Crystal record: In3Ga2AlP2As4 (P1)

This crystal was derived from Ga5AlP2As4 (R3; itself made from GaAs by substitution) by replacing 60% of the Ga by In in an ordered pattern.

We optimised the atoms and lattice with plane-wave HSE06 in our DFT code. For comparison we relaxed it with r2SCAN (our DFT code) and the machine-learned potential MACE-MPA-0.

Computing times, on virtual CPUs of a shared AMD EPYC server
Method | k-points | One run
HSE06 (our DFT code) | 3×3×3 | 2 min on 2 CPUs
r2SCAN (our DFT code) | 4×4×4 | 3.2 min on 1 CPU
rSCAN (VASP) | 4×4×4 | not given
SCAN+rVV10 (VASP) | 4×4×4 | not given
DD-RSH-CAM (VASP) | 2×2×2 | not given
MACE-MPA-0 | n/a | under 1 s on 1 CPU
One run is the wall time to compute the 12-atom cell from scratch, at fixed geometry with those k-points, plus any analysis of its bands, orbitals and charges, which differs between methods. One run of DD-RSH-CAM (VASP) leaves out the run for its permittivity. Semilocal runs correct the energies, forces and stresses of HSE06 (our DFT code) for a coarse k-mesh, and a single run's time leaves them out.

The formation energy's elemental references include orthorhombic P. The HSE06 k-mesh is coarse, which can put its gap about 0.05 eV off.

Property | HSE06 | r2SCAN | MACE-MPA-0
Band gap (eV) | 1.41 | 1.10 | n/a
Formation energy (eV/atom) | −0.423 | −0.439 | −0.320
Volume per atom (Å³) | 24.61 | 24.56 | 25.50
Bulk modulus (GPa) | n/a | n/a | 63

In HSE06 the gap is direct. Local-orbital LDA in the program CP2K disagrees on the band gap, giving 0.57 eV. PBEsol in our DFT code disagrees on the band gap, giving 0.59 eV. The tight-binding model GFN1-xTB has no result, as it failed a test of convergence.

At 0 K, HSE06 finds no imaginary vibration at the zone centre. Its HSE06 energy of mixing from Ga5AlP2As4 and In5AlP2As4 in the R3 structure is +9 meV/atom.

The crystal is triclinic (P1). Its primitive cell in extended XYZ format, in Å:
12
Lattice="-2.0622 3.545 -6.731 4.0972 -0.0155 -6.7309 -2.0614 -3.5747 -6.7469" pbc="T T T"
Al 0.008 -0.026 -16.845
P -0.1 -0.088 -7.592
P 0.096 -0.067 -14.448
Ga 2.001 -1.147 -13.512
Ga -0.017 -0.058 -9.998
In -1.996 -1.223 -13.558
In -0.061 2.276 -13.449
In -0.036 0.005 -3.391
As -2.039 -1.079 -10.936
As 0.088 2.264 -10.822
As 1.912 -1.255 -11
As -0.022 0.116 -0.793